Relaxed structures from a DFT study of interstitial Pt in GaN (P63mc)

They can include metastable forms and reference structures, such as a clean host or a free molecule. Learned potentials proposed many of the starting structures, and made any amorphous part.

A periodic cell (Ga36N36Pt), relaxed in r2SCAN:
73
Lattice="9.5516 0 0 4.7758 8.2719 0 0 0 10.3689" pbc="T T T"
Ga 3.155 1.826 0.03
Ga 4.764 4.595 0.012
Ga 7.953 4.616 0.001
Ga 9.566 7.347 0.012
Ga 6.357 7.353 0.043
Pt 10.095 1.318 0.895
N 6.425 1.81 1.944
N 3.284 1.799 2.011
N 8.008 4.545 1.952
N 4.798 4.576 1.953
N 11.161 4.555 1.953
N 6.454 7.272 2.048
N 9.595 7.319 1.961
N 12.762 7.329 1.961
Ga 4.856 0.879 2.597
Ga 3.215 3.645 2.589
Ga 6.393 3.653 2.571
Ga 4.811 6.411 2.597
Ga 8.035 6.369 2.609
Ga 11.179 6.396 2.572
Ga 7.943 0.864 2.678
N 9.578 1.813 2.743
Ga 9.584 3.695 2.681
Ga 1.815 0.809 2.852
N 4.792 0.887 4.544
N 3.208 3.661 4.54
N 6.372 3.671 4.519
N 4.795 6.413 4.547
N 11.154 6.421 4.522
N 7.996 6.425 4.553
N 7.902 0.866 4.672
N 9.566 3.74 4.673
N 1.682 0.866 4.763
Ga 9.552 1.828 5.022
Ga 3.263 1.849 5.232
Ga 6.334 1.849 5.174
Ga 4.788 4.583 5.191
Ga 7.931 4.609 5.177
Ga 11.2 4.612 5.179
Ga 6.395 7.274 5.224
Ga 9.579 7.335 5.209
Ga 12.743 7.29 5.18
N 6.276 1.873 7.1
N 4.764 4.588 7.145
N 7.878 4.645 7.105
N 11.21 4.63 7.11
N 6.357 7.306 7.148
N 12.736 7.271 7.11
N 3.202 1.853 7.155
N 9.496 1.868 7.231
N 9.553 7.345 7.168
Ga 9.544 3.858 7.549
Ga 7.801 0.834 7.553
Ga 1.622 0.884 7.643
Ga 4.754 0.913 7.827
Ga 3.189 3.671 7.813
Ga 6.345 3.68 7.791
Ga 4.774 6.414 7.808
Ga 7.949 6.446 7.828
Ga 11.149 6.43 7.827
Ga 9.285 2.029 9.323
N 7.76 0.876 9.495
N 9.512 3.9 9.505
N 1.692 0.852 9.566
N 6.364 3.68 9.741
N 4.777 6.427 9.749
N 4.753 0.919 9.768
N 3.177 3.666 9.757
N 11.172 6.433 9.767
N 7.951 6.451 9.767
Ga 6.346 1.835 10.363
Ga 11.123 4.571 10.364
Ga 12.77 7.415 10.367

A periodic cell (Ga36N36Pt, charge +4), relaxed in HSE06:
73
Lattice="9.5516 0 0 4.7758 8.2719 0 0 0 10.3689" pbc="T T T"
Ga 4.782 4.57 0.031
Ga 3.208 1.857 0.054
Ga 6.356 1.855 0.054
Pt 9.552 0.195 0.755
N 7.957 4.593 1.935
N 11.153 4.59 1.933
N 6.281 7.447 1.898
N 9.555 7.37 1.927
N 12.831 7.449 1.892
N 3.194 1.847 1.984
N 6.367 1.848 1.985
N 4.779 4.595 1.958
N 9.56 1.699 2.158
Ga 9.554 3.659 2.547
Ga 4.781 0.934 2.615
Ga 3.2 3.679 2.613
Ga 6.359 3.68 2.614
Ga 8.014 6.411 2.582
Ga 11.091 6.409 2.582
Ga 4.78 6.358 2.67
Ga 1.703 0.976 2.786
Ga 7.859 0.979 2.787
N 3.208 3.673 4.548
N 6.358 3.674 4.549
N 9.557 3.651 4.515
N 7.957 6.445 4.499
N 11.159 6.443 4.497
N 4.784 0.928 4.552
N 4.783 6.43 4.574
N 1.619 0.919 4.689
N 7.946 0.92 4.69
Ga 7.947 4.591 5.117
Ga 11.168 4.589 5.116
Ga 9.558 7.37 5.15
Ga 9.558 1.848 5.21
Ga 3.231 1.861 5.227
Ga 6.334 1.862 5.228
Ga 4.782 4.588 5.213
Ga 6.38 7.323 5.195
Ga 12.736 7.323 5.195
N 7.925 4.598 7.06
N 11.18 4.596 7.058
N 9.553 7.36 7.096
N 3.206 1.84 7.179
N 6.35 1.841 7.181
N 4.777 4.593 7.173
N 6.376 7.309 7.151
N 12.731 7.308 7.151
N 9.554 1.844 7.306
Ga 9.552 3.836 7.619
Ga 1.669 0.853 7.654
Ga 7.888 0.854 7.651
Ga 7.997 6.406 7.694
Ga 11.109 6.405 7.693
Ga 4.778 0.905 7.801
Ga 3.187 3.68 7.784
Ga 6.367 3.68 7.785
Ga 4.779 6.422 7.754
Ga 9.557 1.99 9.449
N 9.554 3.791 9.61
N 8.075 6.345 9.649
N 11.038 6.345 9.649
N 3.19 3.676 9.739
N 6.374 3.675 9.74
N 1.586 0.875 9.783
N 4.782 0.915 9.755
N 7.977 0.868 9.782
N 4.781 6.51 9.783
Ga 6.587 7.183 10.235
Ga 12.528 7.177 10.227
Ga 7.967 4.548 10.366
Ga 11.145 4.546 10.364
Ga 9.557 7.358 10.355

A periodic cell (Ga36N36Pt, charge +3, net moment 1 μB), relaxed in HSE06:
73
Lattice="9.5516 0 0 4.7758 8.2719 0 0 0 10.3689" pbc="T T T"
Ga 6.318 1.861 0.024
Ga 4.768 4.596 0.025
Ga 7.964 4.555 0.002
Ga 3.171 1.857 0.051
Pt 9.55 0.279 0.782
N 7.99 4.567 1.941
N 11.17 4.594 1.934
N 9.589 7.356 1.931
N 12.842 7.456 1.906
N 3.196 1.834 1.985
N 6.374 1.845 1.967
N 4.785 4.592 1.956
N 6.43 7.327 1.976
N 9.585 1.727 2.217
Ga 4.788 0.918 2.602
Ga 3.205 3.671 2.609
Ga 6.375 3.683 2.597
Ga 9.582 3.651 2.563
Ga 4.824 6.374 2.647
Ga 8.044 6.39 2.606
Ga 11.147 6.427 2.565
Ga 1.717 0.909 2.772
Ga 7.873 0.984 2.782
N 4.779 0.918 4.542
N 3.212 3.667 4.548
N 6.367 3.681 4.536
N 9.57 3.654 4.534
N 7.992 6.425 4.531
N 11.171 6.438 4.49
N 4.799 6.428 4.563
N 1.628 0.902 4.685
N 7.942 0.922 4.691
Ga 7.961 4.584 5.136
Ga 11.174 4.593 5.123
Ga 9.568 1.841 5.203
Ga 3.226 1.852 5.228
Ga 6.32 1.869 5.206
Ga 4.787 4.59 5.207
Ga 6.402 7.31 5.199
Ga 12.748 7.314 5.177
Ga 9.576 7.359 5.162
N 6.307 1.861 7.141
N 7.92 4.599 7.078
N 11.179 4.599 7.066
N 12.73 7.304 7.123
N 9.554 7.362 7.11
N 3.183 1.839 7.18
N 4.77 4.601 7.165
N 6.374 7.316 7.151
N 9.536 1.844 7.288
Ga 7.842 0.859 7.607
Ga 9.552 3.827 7.621
Ga 1.646 0.857 7.696
Ga 7.987 6.414 7.716
Ga 11.116 6.409 7.705
Ga 4.759 0.91 7.804
Ga 3.185 3.68 7.784
Ga 6.356 3.686 7.784
Ga 4.778 6.432 7.765
Ga 9.455 1.975 9.455
N 7.824 0.886 9.613
N 9.547 3.784 9.608
N 3.188 3.678 9.738
N 6.356 3.69 9.739
N 8.056 6.357 9.665
N 11.051 6.353 9.659
N 1.567 0.89 9.785
N 4.74 0.919 9.755
N 4.779 6.508 9.768
Ga 12.543 7.238 10.211
Ga 6.572 7.183 10.326
Ga 11.142 4.551 10.363
Ga 9.555 7.356 10.36

A periodic cell (Ga36N36Pt, charge +2), relaxed in HSE06:
73
Lattice="9.5516 0 0 4.7758 8.2719 0 0 0 10.3689" pbc="T T T"
Ga 4.783 4.571 0.005
N 9.46 2.273 1.585
Pt 9.556 0.497 1.816
N 3.226 1.827 1.949
N 7.925 4.63 1.948
N 11.164 4.599 1.944
N 6.328 7.276 1.937
N 12.793 7.267 1.94
N 6.333 1.828 1.95
N 4.775 4.51 1.957
N 9.556 7.348 1.965
Ga 4.78 0.917 2.596
Ga 3.177 3.653 2.61
Ga 6.377 3.659 2.609
Ga 9.533 3.83 2.637
Ga 7.983 6.404 2.615
Ga 11.118 6.389 2.614
Ga 4.789 6.243 2.695
Ga 2.021 0.78 2.881
Ga 7.536 0.78 2.883
N 4.783 0.911 4.549
N 9.554 3.663 4.548
N 7.967 6.43 4.547
N 11.15 6.425 4.543
N 3.193 3.656 4.551
N 6.37 3.657 4.552
N 4.785 6.396 4.595
N 1.651 0.888 4.694
N 7.912 0.887 4.695
Ga 9.557 1.828 5.187
Ga 4.782 4.555 5.231
Ga 7.947 4.586 5.189
Ga 11.164 4.582 5.187
Ga 9.559 7.348 5.207
Ga 3.241 1.86 5.277
Ga 6.322 1.862 5.278
Ga 6.378 7.289 5.258
Ga 12.74 7.286 5.254
N 9.551 1.837 7.135
N 7.936 4.599 7.114
N 11.169 4.598 7.113
N 9.554 7.346 7.145
N 3.208 1.838 7.183
N 6.345 1.839 7.184
N 4.778 4.568 7.163
N 6.367 7.319 7.172
N 12.74 7.316 7.168
Ga 1.611 0.9 7.727
Ga 7.941 0.897 7.723
Ga 9.552 3.722 7.68
Ga 4.777 0.9 7.821
Ga 3.183 3.673 7.805
Ga 6.372 3.673 7.807
Ga 4.779 6.398 7.792
Ga 7.973 6.42 7.783
Ga 11.134 6.418 7.781
N 9.558 3.797 9.599
N 1.605 0.92 9.674
N 7.953 0.913 9.668
N 4.785 6.402 9.737
N 7.975 6.442 9.73
N 11.144 6.441 9.732
N 4.782 0.916 9.763
N 3.183 3.67 9.754
N 6.384 3.668 9.756
Ga 9.549 1.951 10.008
Ga 3.176 1.827 10.346
Ga 6.388 1.825 10.346
Ga 11.149 4.605 10.345
Ga 6.379 7.337 10.291
Ga 12.741 7.334 10.286
Ga 7.967 4.608 10.354
Ga 9.558 7.353 10.365

A periodic cell (Ga36N36Pt, charge +1, net moment 1 μB), relaxed in HSE06:
73
Lattice="9.5516 0 0 4.7758 8.2719 0 0 0 10.3689" pbc="T T T"
Ga 4.786 4.582 0.008
Ga 7.969 4.604 0.004
Ga 9.558 7.345 0.002
N 9.095 2.238 1.627
Pt 9.744 0.478 1.801
N 6.379 7.235 1.925
N 6.34 1.845 1.951
N 3.303 1.858 1.951
N 11.124 4.538 1.952
N 4.767 4.551 1.959
N 7.913 4.666 1.956
N 12.66 7.235 1.952
N 9.547 7.348 1.966
Ga 4.83 0.904 2.604
Ga 3.185 3.674 2.609
Ga 6.375 3.68 2.596
Ga 9.488 3.772 2.621
Ga 7.977 6.425 2.624
Ga 11.087 6.355 2.607
Ga 4.749 6.313 2.662
Ga 7.663 0.814 2.768
Ga 2.079 0.868 2.904
N 6.372 3.665 4.548
N 9.555 3.655 4.548
N 11.138 6.409 4.549
N 4.792 0.908 4.558
N 7.929 0.892 4.636
N 3.199 3.664 4.557
N 4.784 6.412 4.581
N 7.972 6.429 4.565
N 1.684 0.903 4.719
Ga 9.56 1.82 5.177
Ga 6.351 1.854 5.243
Ga 4.788 4.574 5.219
Ga 7.955 4.583 5.188
Ga 11.157 4.575 5.189
Ga 6.38 7.299 5.248
Ga 9.563 7.344 5.211
Ga 12.729 7.301 5.218
Ga 3.268 1.871 5.296
N 9.551 1.828 7.126
N 7.945 4.593 7.119
N 11.166 4.586 7.121
N 9.557 7.346 7.149
N 12.734 7.314 7.145
N 3.22 1.843 7.197
N 6.354 1.838 7.163
N 4.782 4.576 7.158
N 6.367 7.324 7.169
Ga 1.611 0.908 7.734
Ga 7.943 0.888 7.725
Ga 9.554 3.7 7.703
Ga 4.791 0.9 7.823
Ga 3.19 3.679 7.811
Ga 6.375 3.671 7.802
Ga 4.772 6.409 7.79
Ga 7.974 6.418 7.78
Ga 11.138 6.413 7.784
N 9.557 3.765 9.624
N 1.608 0.932 9.671
N 7.933 0.888 9.655
N 4.777 6.412 9.734
N 7.979 6.433 9.719
N 11.14 6.422 9.73
N 4.787 0.911 9.761
N 3.19 3.672 9.757
N 6.383 3.67 9.751
Ga 9.509 1.925 10.092
Ga 6.385 7.337 10.296
Ga 12.726 7.331 10.336
Ga 3.183 1.827 10.354
Ga 6.393 1.827 10.359
Ga 11.144 4.589 10.357

A periodic cell (Ga36N36Pt), relaxed in HSE06:
73
Lattice="9.5516 0 0 4.7758 8.2719 0 0 0 10.3689" pbc="T T T"
Ga 3.162 1.823 0.033
Ga 6.36 1.83 0.012
Ga 9.543 1.837 0.041
Ga 11.145 4.614 0.012
Pt 6.198 8.091 0.897
N 4.779 4.655 1.946
N 9.526 7.385 1.95
N 3.202 1.94 2.016
N 6.363 1.865 1.955
N 9.529 1.948 2.046
N 11.138 4.645 1.962
N 7.943 4.66 1.952
N 12.73 7.386 1.958
Ga 4.766 0.958 2.591
Ga 7.961 0.959 2.599
Ga 6.362 3.71 2.571
Ga 3.19 3.761 2.601
Ga 9.534 3.768 2.61
Ga 11.131 6.48 2.569
Ga 4.723 6.446 2.676
Ga 7.988 6.454 2.675
N 6.358 7.391 2.727
Ga 1.61 1.168 2.86
N 4.775 0.95 4.544
N 7.952 0.948 4.55
N 3.165 3.706 4.549
N 6.363 3.685 4.52
N 11.137 6.448 4.52
N 9.561 3.711 4.555
N 4.7 6.412 4.67
N 8.02 6.417 4.668
N 1.591 1.026 4.768
Ga 6.359 7.36 5.013
Ga 3.232 1.901 5.238
Ga 6.363 1.857 5.191
Ga 9.498 1.901 5.229
Ga 4.767 4.564 5.175
Ga 7.957 4.567 5.175
Ga 11.141 4.629 5.207
Ga 9.593 7.393 5.174
Ga 12.682 7.391 5.177
N 6.356 1.831 7.146
N 4.759 4.5 7.101
N 7.962 4.501 7.102
N 9.614 7.391 7.106
N 12.666 7.39 7.108
N 3.205 1.846 7.161
N 9.508 1.848 7.153
N 11.137 4.6 7.167
N 6.366 7.29 7.236
Ga 8.114 6.336 7.546
Ga 4.623 6.34 7.555
Ga 1.578 0.963 7.657
Ga 4.774 0.924 7.81
Ga 7.941 0.925 7.805
Ga 3.167 3.661 7.827
Ga 6.36 3.655 7.788
Ga 9.556 3.659 7.824
Ga 11.142 6.439 7.825
Ga 6.397 7.033 9.324
N 4.643 6.287 9.499
N 8.124 6.289 9.503
N 1.584 1.032 9.584
N 7.954 0.925 9.748
N 6.367 3.673 9.739
N 4.763 0.918 9.756
N 3.17 3.658 9.767
N 9.563 3.664 9.764
N 11.156 6.459 9.765
Ga 4.76 4.579 10.362
Ga 7.974 4.58 10.366
Ga 9.516 7.345 10.359
Ga 12.804 7.353 10.364

A periodic cell (Ga36N36Pt, charge +4), relaxed in DD-RSH-CAM:
73
Lattice="9.5516 0 0 4.7758 8.2719 0 0 0 10.3689" pbc="T T T"
Ga 4.782 4.569 0.03
Ga 3.207 1.857 0.054
Ga 6.356 1.855 0.054
Pt 9.552 0.196 0.757
N 7.957 4.592 1.935
N 11.153 4.589 1.933
N 6.278 7.449 1.896
N 9.554 7.369 1.927
N 12.833 7.45 1.89
N 3.193 1.846 1.986
N 6.367 1.847 1.986
N 4.779 4.595 1.958
N 9.56 1.694 2.159
Ga 9.554 3.659 2.548
Ga 4.781 0.934 2.614
Ga 3.2 3.679 2.612
Ga 6.359 3.68 2.613
Ga 8.014 6.41 2.582
Ga 11.091 6.408 2.582
Ga 4.78 6.36 2.668
Ga 1.702 0.973 2.785
Ga 7.86 0.976 2.786
N 3.208 3.673 4.548
N 6.358 3.674 4.549
N 9.558 3.651 4.517
N 7.957 6.445 4.5
N 11.16 6.443 4.498
N 4.784 0.928 4.551
N 4.783 6.43 4.574
N 1.619 0.918 4.69
N 7.946 0.919 4.691
Ga 7.947 4.591 5.117
Ga 11.169 4.589 5.116
Ga 9.558 7.37 5.149
Ga 9.558 1.846 5.209
Ga 3.231 1.86 5.225
Ga 6.334 1.861 5.226
Ga 4.782 4.587 5.211
Ga 6.38 7.323 5.196
Ga 12.736 7.322 5.195
N 7.925 4.598 7.06
N 11.179 4.596 7.059
N 9.553 7.359 7.097
N 3.205 1.84 7.179
N 6.35 1.841 7.181
N 4.777 4.593 7.173
N 6.376 7.308 7.153
N 12.731 7.307 7.153
N 9.553 1.845 7.312
Ga 7.888 0.854 7.649
Ga 9.552 3.836 7.62
Ga 1.669 0.853 7.653
Ga 7.997 6.406 7.695
Ga 11.11 6.405 7.693
Ga 4.778 0.906 7.8
Ga 3.187 3.68 7.782
Ga 6.367 3.68 7.784
Ga 4.779 6.421 7.753
Ga 9.557 1.99 9.448
N 9.555 3.792 9.608
N 3.189 3.676 9.739
N 6.375 3.675 9.741
N 8.073 6.347 9.651
N 11.041 6.347 9.65
N 1.582 0.876 9.786
N 4.783 0.915 9.755
N 7.982 0.87 9.784
N 4.781 6.512 9.785
Ga 6.583 7.187 10.233
Ga 12.532 7.182 10.225
Ga 7.968 4.549 10.364
Ga 11.144 4.548 10.362
Ga 9.557 7.357 10.354

A periodic cell (Ga36N36Pt, charge +3, net moment 1 μB), relaxed in DD-RSH-CAM:
73
Lattice="9.5516 0 0 4.7758 8.2719 0 0 0 10.3689" pbc="T T T"
Ga 3.176 1.86 0.049
Ga 6.318 1.862 0.02
Ga 4.768 4.592 0.022
Ga 7.966 4.555 0.001
Pt 9.55 0.268 0.774
N 7.989 4.567 1.942
N 11.169 4.592 1.937
N 9.587 7.356 1.933
N 12.842 7.456 1.909
N 3.196 1.835 1.983
N 6.373 1.845 1.966
N 4.784 4.593 1.954
N 6.428 7.329 1.975
N 9.586 1.721 2.216
Ga 4.789 0.92 2.599
Ga 3.207 3.67 2.607
Ga 6.374 3.682 2.595
Ga 9.58 3.651 2.566
Ga 4.824 6.373 2.647
Ga 8.044 6.39 2.608
Ga 11.141 6.424 2.571
Ga 1.718 0.912 2.771
Ga 7.873 0.984 2.779
N 4.78 0.919 4.54
N 3.212 3.668 4.548
N 6.366 3.68 4.535
N 9.57 3.652 4.54
N 7.99 6.426 4.536
N 11.172 6.439 4.498
N 4.798 6.43 4.564
N 1.627 0.901 4.684
N 7.943 0.921 4.689
Ga 7.958 4.583 5.133
Ga 11.176 4.592 5.124
Ga 9.568 1.837 5.202
Ga 3.225 1.85 5.223
Ga 6.322 1.868 5.202
Ga 4.787 4.591 5.202
Ga 6.4 7.312 5.201
Ga 12.749 7.317 5.182
Ga 9.574 7.362 5.16
N 6.307 1.861 7.138
N 7.923 4.599 7.077
N 11.175 4.6 7.068
N 12.728 7.303 7.13
N 9.553 7.359 7.11
N 3.185 1.84 7.176
N 4.77 4.601 7.163
N 6.375 7.314 7.156
N 9.535 1.842 7.298
Ga 7.841 0.861 7.608
Ga 9.552 3.824 7.625
Ga 1.648 0.858 7.688
Ga 7.987 6.411 7.718
Ga 11.115 6.409 7.708
Ga 4.76 0.911 7.798
Ga 3.185 3.681 7.781
Ga 6.356 3.685 7.78
Ga 4.777 6.43 7.765
Ga 9.463 1.967 9.455
N 7.832 0.892 9.616
N 9.547 3.779 9.611
N 3.183 3.681 9.736
N 6.36 3.692 9.736
N 8.053 6.36 9.669
N 11.055 6.356 9.665
N 1.566 0.895 9.786
N 4.741 0.916 9.751
N 4.778 6.512 9.775
Ga 12.547 7.246 10.212
Ga 6.566 7.19 10.322
Ga 11.139 4.552 10.364
Ga 9.554 7.356 10.36

A periodic cell (Ga36N36Pt, charge +2), relaxed in DD-RSH-CAM:
73
Lattice="9.5516 0 0 4.7758 8.2719 0 0 0 10.3689" pbc="T T T"
Ga 4.783 4.572 0.005
N 9.458 2.271 1.587
Pt 9.556 0.496 1.813
N 7.925 4.627 1.949
N 11.163 4.596 1.945
N 6.33 7.279 1.94
N 12.792 7.27 1.943
N 3.227 1.827 1.95
N 6.333 1.828 1.951
N 4.774 4.513 1.959
N 9.556 7.347 1.965
Ga 4.781 0.917 2.593
Ga 3.179 3.652 2.61
Ga 6.375 3.659 2.608
Ga 9.532 3.831 2.639
Ga 7.983 6.401 2.613
Ga 11.118 6.386 2.612
Ga 4.789 6.248 2.693
Ga 2.019 0.779 2.878
Ga 7.54 0.78 2.88
N 4.783 0.911 4.548
N 7.966 6.43 4.547
N 11.15 6.426 4.543
N 3.193 3.657 4.552
N 6.37 3.657 4.553
N 9.554 3.663 4.551
N 4.785 6.397 4.596
N 1.651 0.889 4.693
N 7.913 0.888 4.694
Ga 9.557 1.829 5.19
Ga 4.781 4.557 5.231
Ga 7.947 4.586 5.189
Ga 11.165 4.583 5.186
Ga 9.559 7.347 5.205
Ga 3.241 1.859 5.276
Ga 6.323 1.861 5.277
Ga 6.378 7.29 5.258
Ga 12.74 7.288 5.254
N 9.551 1.837 7.138
N 7.936 4.599 7.115
N 11.168 4.598 7.114
N 9.554 7.346 7.145
N 3.208 1.838 7.183
N 6.344 1.839 7.184
N 4.777 4.569 7.164
N 6.367 7.32 7.172
N 12.739 7.316 7.169
Ga 1.612 0.9 7.727
Ga 7.94 0.897 7.723
Ga 9.552 3.723 7.682
Ga 4.777 0.9 7.82
Ga 3.184 3.673 7.804
Ga 6.372 3.673 7.806
Ga 4.779 6.399 7.792
Ga 7.973 6.42 7.782
Ga 11.134 6.418 7.781
N 9.558 3.795 9.6
N 1.606 0.92 9.673
N 7.953 0.913 9.668
N 4.786 6.404 9.738
N 7.975 6.441 9.732
N 11.145 6.44 9.733
N 4.782 0.915 9.763
N 3.184 3.67 9.754
N 6.384 3.668 9.756
Ga 9.549 1.949 10.007
Ga 3.176 1.827 10.345
Ga 6.387 1.825 10.346
Ga 11.149 4.604 10.344
Ga 6.38 7.338 10.291
Ga 12.74 7.334 10.286
Ga 7.967 4.607 10.353
Ga 9.558 7.352 10.364

A periodic cell (Ga36N36Pt, charge +1, net moment 1 μB), relaxed in DD-RSH-CAM:
73
Lattice="9.5516 0 0 4.7758 8.2719 0 0 0 10.3689" pbc="T T T"
Ga 4.785 4.583 0.009
Ga 7.968 4.603 0.002
Ga 9.558 7.345 0.002
N 9.091 2.244 1.623
Pt 9.75 0.486 1.792
N 6.381 7.238 1.93
N 6.346 1.843 1.952
N 3.306 1.857 1.953
N 11.121 4.535 1.953
N 4.766 4.552 1.961
N 7.91 4.665 1.957
N 12.659 7.234 1.954
N 9.546 7.347 1.967
Ga 4.833 0.905 2.602
Ga 3.186 3.673 2.608
Ga 6.372 3.68 2.596
Ga 9.484 3.778 2.624
Ga 7.977 6.423 2.623
Ga 11.087 6.354 2.606
Ga 4.748 6.317 2.659
Ga 7.671 0.809 2.766
Ga 2.08 0.862 2.903
N 6.371 3.665 4.549
N 11.138 6.409 4.549
N 4.794 0.908 4.558
N 7.931 0.892 4.635
N 3.199 3.664 4.558
N 9.554 3.656 4.551
N 4.785 6.413 4.581
N 7.971 6.429 4.565
N 1.685 0.904 4.72
Ga 9.561 1.819 5.18
Ga 6.352 1.853 5.242
Ga 4.787 4.575 5.218
Ga 7.954 4.583 5.189
Ga 11.157 4.575 5.189
Ga 6.38 7.299 5.248
Ga 9.563 7.343 5.209
Ga 12.729 7.3 5.218
Ga 3.268 1.87 5.294
N 9.55 1.828 7.129
N 7.944 4.593 7.121
N 11.165 4.586 7.122
N 9.557 7.346 7.15
N 12.733 7.314 7.145
N 3.221 1.843 7.197
N 6.354 1.838 7.163
N 4.781 4.576 7.159
N 6.367 7.324 7.17
Ga 1.612 0.908 7.733
Ga 7.943 0.887 7.724
Ga 9.553 3.701 7.703
Ga 4.791 0.9 7.822
Ga 3.19 3.678 7.81
Ga 6.374 3.671 7.801
Ga 4.772 6.409 7.79
Ga 7.973 6.418 7.781
Ga 11.138 6.413 7.783
N 9.556 3.764 9.624
N 1.608 0.932 9.67
N 7.934 0.888 9.655
N 4.777 6.413 9.736
N 7.978 6.433 9.721
N 11.14 6.422 9.731
N 4.787 0.911 9.762
N 3.189 3.673 9.758
N 6.382 3.67 9.751
Ga 9.509 1.923 10.087
Ga 6.385 7.337 10.298
Ga 12.725 7.33 10.337
Ga 3.183 1.827 10.354
Ga 6.392 1.827 10.357
Ga 11.143 4.588 10.356

A periodic cell (Ga36N36Pt), relaxed in DD-RSH-CAM:
73
Lattice="9.5516 0 0 4.7758 8.2719 0 0 0 10.3689" pbc="T T T"
Ga 3.16 1.824 0.028
Ga 6.36 1.828 0.012
Ga 9.546 1.84 0.032
Ga 11.144 4.612 0.011
Pt 6.225 8.101 0.906
N 4.778 4.655 1.948
N 3.198 1.936 2.016
N 6.363 1.864 1.957
N 9.53 1.944 2.039
N 11.137 4.643 1.962
N 7.943 4.658 1.953
N 9.526 7.383 1.955
N 12.733 7.383 1.962
Ga 4.765 0.959 2.59
Ga 7.963 0.959 2.596
Ga 6.361 3.71 2.571
Ga 3.19 3.757 2.599
Ga 9.534 3.764 2.607
Ga 11.132 6.477 2.569
Ga 4.725 6.445 2.683
Ga 7.987 6.452 2.681
N 6.357 7.387 2.741
Ga 1.606 1.161 2.859
N 4.775 0.949 4.544
N 7.952 0.947 4.549
N 3.166 3.705 4.548
N 6.364 3.685 4.522
N 11.138 6.45 4.522
N 9.561 3.71 4.554
N 4.702 6.413 4.677
N 8.021 6.417 4.675
N 1.592 1.025 4.764
Ga 6.36 7.362 5.005
Ga 3.23 1.899 5.236
Ga 6.363 1.856 5.188
Ga 9.499 1.899 5.227
Ga 4.766 4.563 5.176
Ga 7.958 4.566 5.174
Ga 11.14 4.628 5.202
Ga 9.594 7.392 5.176
Ga 12.683 7.39 5.179
N 6.356 1.834 7.146
N 4.759 4.502 7.101
N 7.961 4.502 7.102
N 9.611 7.388 7.109
N 12.667 7.388 7.11
N 3.206 1.848 7.159
N 9.507 1.85 7.15
N 11.136 4.602 7.165
N 6.365 7.293 7.251
Ga 4.625 6.341 7.56
Ga 8.109 6.337 7.552
Ga 1.578 0.968 7.65
Ga 4.775 0.925 7.806
Ga 7.941 0.926 7.801
Ga 3.167 3.662 7.822
Ga 6.359 3.657 7.788
Ga 9.555 3.661 7.819
Ga 11.141 6.44 7.823
Ga 6.394 7.038 9.32
N 4.645 6.293 9.504
N 8.119 6.294 9.507
N 1.581 1.03 9.577
N 7.957 0.925 9.748
N 6.367 3.672 9.741
N 4.762 0.918 9.754
N 3.171 3.659 9.765
N 9.562 3.667 9.761
N 11.154 6.458 9.766
Ga 4.759 4.581 10.36
Ga 7.973 4.582 10.364
Ga 9.515 7.347 10.361
Ga 12.798 7.353 10.365

A periodic cell (Ga36N36Pt), relaxed in HSE06:
73
Lattice="9.5516 0 0 4.7758 8.2719 0 0 0 10.3689" pbc="T T T"
Ga 3.161 1.825 0.026
Ga 4.76 4.596 0.013
Ga 7.95 4.617 0
Ga 6.365 7.346 0.031
Ga 9.566 7.347 0.012
Ga 12.768 7.409 0
Pt 10.117 1.328 0.901
N 6.422 1.81 1.947
N 3.28 1.799 2.011
N 8.006 4.548 1.954
N 4.798 4.577 1.956
N 11.159 4.556 1.958
N 6.45 7.277 2.038
N 9.592 7.321 1.96
N 12.76 7.332 1.965
Ga 4.852 0.881 2.597
Ga 3.214 3.645 2.589
Ga 6.393 3.653 2.573
Ga 4.812 6.415 2.596
Ga 8.03 6.374 2.607
Ga 11.175 6.399 2.572
Ga 7.943 0.867 2.681
N 9.577 1.814 2.74
Ga 9.582 3.695 2.684
Ga 1.813 0.807 2.85
N 4.79 0.89 4.545
N 3.208 3.662 4.542
N 6.372 3.67 4.522
N 4.795 6.413 4.547
N 11.156 6.421 4.524
N 7.992 6.426 4.552
N 7.905 0.868 4.676
N 9.566 3.738 4.678
N 1.68 0.868 4.754
Ga 9.556 1.827 5.015
Ga 3.258 1.849 5.233
Ga 6.333 1.848 5.175
Ga 4.787 4.584 5.19
Ga 7.931 4.611 5.176
Ga 11.2 4.613 5.179
Ga 6.393 7.278 5.223
Ga 9.578 7.335 5.202
Ga 12.743 7.29 5.18
N 6.279 1.871 7.1
N 4.769 4.587 7.146
N 7.881 4.642 7.104
N 11.204 4.627 7.112
N 6.357 7.306 7.146
N 12.735 7.276 7.111
N 3.205 1.852 7.154
N 9.5 1.864 7.25
N 9.556 7.342 7.163
Ga 7.803 0.835 7.563
Ga 1.628 0.881 7.647
Ga 9.543 3.854 7.558
Ga 4.755 0.911 7.821
Ga 3.191 3.671 7.807
Ga 6.348 3.678 7.792
Ga 4.775 6.413 7.803
Ga 7.949 6.445 7.819
Ga 11.15 6.428 7.825
Ga 9.275 2.03 9.323
N 7.761 0.874 9.505
N 9.511 3.896 9.512
N 1.692 0.851 9.57
N 6.36 3.68 9.744
N 4.778 6.428 9.746
N 4.756 0.916 9.762
N 3.176 3.665 9.753
N 7.958 6.447 9.759
N 11.169 6.431 9.765
Ga 6.343 1.834 10.363
Ga 11.123 4.57 10.367
